NiCu2In3 (P3m1)

This crystal was built from NiAg2In3 (P3m1; itself made from Ag by substitution) by replacing Ag by Cu.

PBEsol: plane-wave DFT (VASP), gave the structure
SevenNet-l3i5: machine-learned potential, relaxed for itself
r2SCAN: meta-GGA DFT (VASP), relaxed for itself

Computing times, on virtual CPUs of a shared Intel Xeon server
Method | k-points | One run
PBEsol (VASP) | 13×13×3 | 2.1 min on 1 CPU
v2-sregTM (VASP) | 13×13×3 | 5.9 min on 2 CPUs
r2SCAN (VASP) | 13×13×3 | 3.1 min on 4 CPUs
SevenNet-l3i5 | n/a | under 1 s on 1 CPU
One run is the wall time to compute the 6-atom cell from scratch, at fixed geometry with those k-points, plus any analysis of its bands, orbitals and charges, which differs between methods.

The cell's proportions changed by 27% as it relaxed. A machine-learned potential finds that this structure, once disturbed, distorts and gains at least 168 meV per atom. The properties listed below are for a state with no moment on Ni. The density of states is a broadened average over interpolated bands, and can be 20% or more from the value at the Fermi level itself.

data_NiCu2In3
_symmetry_space_group_name_H-M 'P3m1'
_symmetry_Int_Tables_number 156
_cell_length_a 3.331
_cell_length_b 3.331
_cell_length_c 11.191
_cell_angle_alpha 90
_cell_angle_beta 90
_cell_angle_gamma 120
loop_
_atom_site_label
_atom_site_fract_x
_atom_site_fract_y
_atom_site_fract_z
Ni1 0.3333 0.6667 0.9458
Cu1 0 0 0.0673
Cu2 0 0 0.3974
In1 0.3333 0.6667 0.2287
In2 0.3333 0.6667 0.5673
In3 0 0 0.7935

At 0 K, SevenNet-l3i5 finds almost no stiffness against one strain. In PBEsol it is unstable against its elements.

Method | Formation energy (eV/atom) | Volume per atom (Å³) | Density of states at E_F (states/eV per atom)
PBEsol | 0.206 | 17.92 | 0.36
SevenNet-l3i5 | 0.168 | 18.82 | n/a
r2SCAN | 0.199 | 18.56 | 0.33

It has no band gap in PBEsol.